Relaxed structures: Sn3Ge3N8

One point defect at a time was put into Sn3Ge3N8: N interstitial; Li interstitial. The perfect cell has 28 atoms. Its lattice was held, and the atoms relaxed.

A neutral N interstitial in Sn3Ge3N8 (R-3m), 28-atom cell, spin-polarized, relaxed in PBEsol (VASP):
29
Lattice="-6.1213 0 0 -3.0606 -5.3012 0 3.0606 -1.7671 9.9777" pbc="T T T"
Ge -0.057 -0.017 0.056
Ge -3.044 -1.741 0.653
N -3.079 -3.602 1.219
N -4.673 -0.841 1.219
N -1.474 -0.835 1.235
N -6.125 -3.52 1.272
Sn -4.631 -4.403 2.49
Sn -1.555 -4.416 2.48
Sn -0.022 -1.785 2.49
N -3.134 -5.327 3.647
N -6.182 -5.234 3.796
N -4.705 -2.7 3.812
N -1.517 -2.713 3.796
Ge -3.117 -1.784 4.415
Ge -0.06 -3.553 4.988
Ge -3.491 -5.534 5.425
N -4.806 -4.357 6.131
N -0.069 -1.959 6.131
N -3.004 -1.718 6.303
N -1.275 -4.254 6.402
N -2.371 -4.887 6.641
Sn -4.522 -2.594 7.419
Sn -5.981 -5.238 7.657
Sn -1.419 -2.536 7.657
N -1.373 -6.21 8.813
N -4.54 -6.139 8.85
N 0.114 -3.452 8.782
N -3.018 -3.361 8.813
Ge -2.957 -5.225 9.348

A neutral Li interstitial in Sn3Ge3N8 (R-3m), 28-atom cell, relaxed in PBEsol (VASP):
{"group": "C2", "cell": {"a": 10.602, "b": 6.121, "c": 10.585, "beta": 109.5}, "sites": [["Ge", "2a", 0, 0.0053, 0], ["Ge", "2b", 0, 0.4933, 0.5], ["Ge", "4c", 0.1848, 0.9936, 0.562], ["Ge", "4c", 0.2128, 0.4866, 0.0701], ["Li", "2a", 0, 0.5495, 0], ["N", "4c", 0.1035, 0.993, 0.8754], ["N", "4c", 0.1165, 0.2549, 0.621], ["N", "4c", 0.1169, 0.7323, 0.6217], ["N", "4c", 0.1216, 0.4937, 0.8775], ["N", "4c", 0.1221, 0.4936, 0.3821], ["N", "4c", 0.125, 0.2354, 0.1194], ["N", "4c", 0.1278, 0.7472, 0.1207], ["N", "4c", 0.1287, 0.9943, 0.373], ["Sn", "4c", 0.0075, 0.2462, 0.2541], ["Sn", "4c", 0.0083, 0.7423, 0.2547], ["Sn", "4c", 0.2457, 0.492, 0.7513]]}
